Relaxed structures: PbGePBr

Biaxial strain was applied to PbGePBr in the (010) plane. Positive strain is tensile. Indices refer to the conventional cell of the ordered crystal (Pmn21). The atoms and the rest of the lattice relaxed, so that the only stress is the imposed one.

PbGePBr (Pmn21), -2% biaxial strain in the (010) plane, relaxed in rev-vdW-DF2 (Quantum ESPRESSO):
{"group": "Pmn2_1", "cell": {"a": 3.793, "b": 11.657, "c": 4.527}, "sites": [["Br", "2a", 0, 0.8969, 0.4582], ["Ge", "2a", 0, 0.6, 0.1626], ["P", "2a", 0, 0.4062, 0.9956], ["Pb", "2a", 0, 0.2134, 0.3835]]}

PbGePBr (Pmn21), -1% biaxial strain in the (010) plane, relaxed in rev-vdW-DF2 (Quantum ESPRESSO):
{"group": "Pmn2_1", "cell": {"a": 3.832, "b": 11.544, "c": 4.573}, "sites": [["Br", "2a", 0, 0.8971, 0.4606], ["Ge", "2a", 0, 0.6013, 0.1652], ["P", "2a", 0, 0.406, 0.9937], ["Pb", "2a", 0, 0.2124, 0.3805]]}

PbGePBr (Pmn21), +1% biaxial strain in the (010) plane, relaxed in rev-vdW-DF2 (Quantum ESPRESSO):
{"group": "Pmn2_1", "cell": {"a": 3.909, "b": 11.375, "c": 4.665}, "sites": [["Br", "2a", 0, 0.897, 0.469], ["Ge", "2a", 0, 0.6025, 0.1674], ["P", "2a", 0, 0.4055, 0.9883], ["Pb", "2a", 0, 0.2115, 0.3753]]}

PbGePBr (Pmn21), +2% biaxial strain in the (010) plane, relaxed in rev-vdW-DF2 (Quantum ESPRESSO):
{"group": "Pmn2_1", "cell": {"a": 3.948, "b": 11.297, "c": 4.711}, "sites": [["Br", "2a", 0, 0.8971, 0.4736], ["Ge", "2a", 0, 0.603, 0.1684], ["P", "2a", 0, 0.4053, 0.9854], ["Pb", "2a", 0, 0.2114, 0.3725]]}

PbGePBr (Pmn21), +2% biaxial strain in the (010) plane, other dimensions held, relaxed in rev-vdW-DF2 (Quantum ESPRESSO):
{"group": "Pmn2_1", "cell": {"a": 3.948, "b": 11.455, "c": 4.711}, "sites": [["Br", "2a", 0, 0.8952, 0.4753], ["Ge", "2a", 0, 0.6021, 0.169], ["P", "2a", 0, 0.4066, 0.9865], ["Pb", "2a", 0, 0.214, 0.3693]]}
